Crystal record: HfNi4AsP (Cmmm)

This crystal was derived from HfNi4As2 (P42/mnm) by replacing 50% of the As by P in an ordered pattern.

VASP relaxed the cell in r2SCAN, with PBE PAW potentials (P, Ni, As, Hf_pv), a 450 eV cutoff, Gaussian smearing of 0.1 eV. A copy was also relaxed with the machine-learned potential PET-OMat-S.

Computing times, on virtual CPUs of a shared Intel Xeon server
Method | k-points | One run
r2SCAN (VASP) | 5×5×9 | not given
r2SCAN (GPAW) | 5×5×9 | 9.7 min on 8 CPUs
revTPSS (VASP) | 5×5×9 | not given
PET-OMat-S | n/a | under 1 s on 1 CPU
One run is the wall time to compute the 14-atom cell from scratch, at fixed geometry with those k-points, plus any analysis of its bands, orbitals and charges, which differs between methods.

The properties listed below are for a state with no moment on Ni. The formation energy's elemental references include orthorhombic P. The density of states is a broadened average over interpolated bands, and can be 20% or more from the value at the Fermi level itself. The k-mesh alone can make changes of about 3% in the density of states, so its trend here is hardly resolved.

The crystal is orthorhombic (Cmmm). Its primitive cell in fractional coordinates:
a, b, c = 6.951, 6.951, 3.612 Å; α, β, γ = 90°, 90°, 90.12°
Ni 0.1695 0.5754 0.5
Ni 0.8305 0.4246 0.5
Ni 0.3404 0.0939 0
Ni 0.6596 0.9061 0
Ni 0.5754 0.1695 0.5
Ni 0.4246 0.8305 0.5
Ni 0.0939 0.3404 0
Ni 0.9061 0.6596 0
P 0.7224 0.7224 0.5
P 0.2776 0.2776 0.5
As 0.7846 0.2154 0
As 0.2154 0.7846 0
Hf 0.5 0.5 0
Hf 0 0 0.5

Property | r2SCAN | PET-OMat-S
Formation energy (eV/atom) | −0.663 | −0.632
Volume per atom (Å³) | 12.46 | 12.72
Bulk modulus (GPa) | n/a | 184
Density of states within 0.4 eV of E_F (states/eV per atom) | 0.66 | n/a

It has no band gap in r2SCAN, and the states at the Fermi level are mainly Ni d.

At 0 K, PET-OMat-S finds no imaginary vibration in a supercell of 28 atoms. Its r2SCAN energy of mixing from HfNi4As2 and HfNi4P2 in the P42/mnm structure is +4 meV/atom.